Relaxed structures: Mo3RuIrPt

A uniaxial stress strained Mo3RuIrPt along [001]. Positive strain is tensile. Indices refer to the conventional cell of the ordered crystal (Amm2). The atoms and the rest of the lattice relaxed, so that the only stress is the imposed one.

Mo3RuIrPt (Amm2), -2.4% uniaxial strain along [001], relaxed in r2SCAN (VASP):
{"group": "Amm2", "cell": {"a": 8.972, "b": 2.797, "c": 14.107}, "sites": [["Ir", "2a", 0, 0, 0.8925], ["Ir", "2b", 0.5, 0, 0.5527], ["Mo", "4c", 0.2496, 0, 0.4442], ["Mo", "4c", 0.2501, 0, 0.7788], ["Mo", "4c", 0.2502, 0, 0.1087], ["Pt", "2a", 0, 0, 0.2222], ["Pt", "2b", 0.5, 0, 0.2243], ["Ru", "2a", 0, 0, 0.5535], ["Ru", "2b", 0.5, 0, 0.8914]]}

Mo3RuIrPt (Amm2), -2.4% uniaxial strain along [001], relaxed in PBEsol (VASP):
{"group": "Amm2", "cell": {"a": 8.914, "b": 2.781, "c": 14.015}, "sites": [["Ir", "2a", 0, 0, 0.8924], ["Ir", "2b", 0.5, 0, 0.5529], ["Mo", "4c", 0.2498, 0, 0.4442], ["Mo", "4c", 0.25, 0, 0.1088], ["Mo", "4c", 0.2501, 0, 0.7786], ["Pt", "2a", 0, 0, 0.2221], ["Pt", "2b", 0.5, 0, 0.2243], ["Ru", "2a", 0, 0, 0.5537], ["Ru", "2b", 0.5, 0, 0.8913]]}

Mo3RuIrPt (Amm2), -1.2% uniaxial strain along [001], relaxed in r2SCAN (VASP):
{"group": "Amm2", "cell": {"a": 8.964, "b": 2.775, "c": 14.281}, "sites": [["Ir", "2a", 0, 0, 0.8922], ["Ir", "2b", 0.5, 0, 0.552], ["Mo", "4c", 0.2496, 0, 0.4447], ["Mo", "4c", 0.2501, 0, 0.7793], ["Mo", "4c", 0.2502, 0, 0.1091], ["Pt", "2a", 0, 0, 0.2216], ["Pt", "2b", 0.5, 0, 0.2239], ["Ru", "2a", 0, 0, 0.5527], ["Ru", "2b", 0.5, 0, 0.8912]]}

Mo3RuIrPt (Amm2), -1.2% uniaxial strain along [001], relaxed in PBEsol (VASP):
{"group": "Amm2", "cell": {"a": 8.905, "b": 2.76, "c": 14.188}, "sites": [["Ir", "2a", 0, 0, 0.8921], ["Ir", "2b", 0.5, 0, 0.5523], ["Mo", "4c", 0.2498, 0, 0.4447], ["Mo", "4c", 0.25, 0, 0.7791], ["Mo", "4c", 0.2501, 0, 0.1092], ["Pt", "2a", 0, 0, 0.2216], ["Pt", "2b", 0.5, 0, 0.2239], ["Ru", "2a", 0, 0, 0.553], ["Ru", "2b", 0.5, 0, 0.8911]]}

Mo3RuIrPt (Amm2), +1.2% uniaxial strain along [001], relaxed in r2SCAN (VASP):
{"group": "Amm2", "cell": {"a": 8.929, "b": 2.746, "c": 14.628}, "sites": [["Ir", "2a", 0, 0, 0.892], ["Ir", "2b", 0.5, 0, 0.5511], ["Mo", "4c", 0.2497, 0, 0.4454], ["Mo", "4c", 0.2499, 0, 0.78], ["Mo", "4c", 0.2503, 0, 0.1096], ["Pt", "2a", 0, 0, 0.2208], ["Pt", "2b", 0.5, 0, 0.2235], ["Ru", "2a", 0, 0, 0.5514], ["Ru", "2b", 0.5, 0, 0.8911]]}

Mo3RuIrPt (Amm2), +1.2% uniaxial strain along [001], relaxed in PBEsol (VASP):
{"group": "Amm2", "cell": {"a": 8.869, "b": 2.732, "c": 14.532}, "sites": [["Ir", "2a", 0, 0, 0.8919], ["Ir", "2b", 0.5, 0, 0.5513], ["Mo", "4c", 0.2499, 0, 0.4454], ["Mo", "4c", 0.2499, 0, 0.7799], ["Mo", "4c", 0.2501, 0, 0.1097], ["Pt", "2a", 0, 0, 0.2208], ["Pt", "2b", 0.5, 0, 0.2234], ["Ru", "2a", 0, 0, 0.5518], ["Ru", "2b", 0.5, 0, 0.891]]}

Mo3RuIrPt (Amm2), +2.4% uniaxial strain along [001], relaxed in r2SCAN (VASP):
{"group": "Amm2", "cell": {"a": 8.91, "b": 2.733, "c": 14.801}, "sites": [["Ir", "2a", 0, 0, 0.892], ["Ir", "2b", 0.5, 0, 0.5506], ["Mo", "4c", 0.2497, 0, 0.4457], ["Mo", "4c", 0.2499, 0, 0.7803], ["Mo", "4c", 0.2503, 0, 0.1098], ["Pt", "2a", 0, 0, 0.2205], ["Pt", "2b", 0.5, 0, 0.2233], ["Ru", "2a", 0, 0, 0.5508], ["Ru", "2b", 0.5, 0, 0.8911]]}

Mo3RuIrPt (Amm2), +2.4% uniaxial strain along [001], relaxed in PBEsol (VASP):
{"group": "Amm2", "cell": {"a": 8.849, "b": 2.72, "c": 14.705}, "sites": [["Ir", "2a", 0, 0, 0.8919], ["Ir", "2b", 0.5, 0, 0.5509], ["Mo", "4c", 0.2498, 0, 0.7802], ["Mo", "4c", 0.2499, 0, 0.4457], ["Mo", "4c", 0.2502, 0, 0.1099], ["Pt", "2a", 0, 0, 0.2205], ["Pt", "2b", 0.5, 0, 0.2231], ["Ru", "2a", 0, 0, 0.5512], ["Ru", "2b", 0.5, 0, 0.8909]]}

Mo3RuIrPt (Amm2), +2.4% uniaxial strain along [001], other dimensions held, relaxed in r2SCAN (VASP):
{"group": "Amm2", "cell": {"a": 8.948, "b": 2.76, "c": 14.801}, "sites": [["Ir", "2a", 0, 0, 0.8923], ["Ir", "2b", 0.5, 0, 0.5507], ["Mo", "4c", 0.2496, 0, 0.4456], ["Mo", "4c", 0.2498, 0, 0.7802], ["Mo", "4c", 0.2504, 0, 0.1095], ["Pt", "2a", 0, 0, 0.2207], ["Pt", "2b", 0.5, 0, 0.2235], ["Ru", "2a", 0, 0, 0.551], ["Ru", "2b", 0.5, 0, 0.8913]]}

Mo3RuIrPt (Amm2), +2.4% uniaxial strain along [001], other dimensions held, relaxed in PBEsol (VASP):
{"group": "Amm2", "cell": {"a": 8.887, "b": 2.745, "c": 14.705}, "sites": [["Ir", "2a", 0, 0, 0.8921], ["Ir", "2b", 0.5, 0, 0.5509], ["Mo", "4c", 0.2498, 0, 0.78], ["Mo", "4c", 0.2498, 0, 0.4455], ["Mo", "4c", 0.2503, 0, 0.1097], ["Pt", "2a", 0, 0, 0.2207], ["Pt", "2b", 0.5, 0, 0.2234], ["Ru", "2a", 0, 0, 0.5514], ["Ru", "2b", 0.5, 0, 0.8911]]}
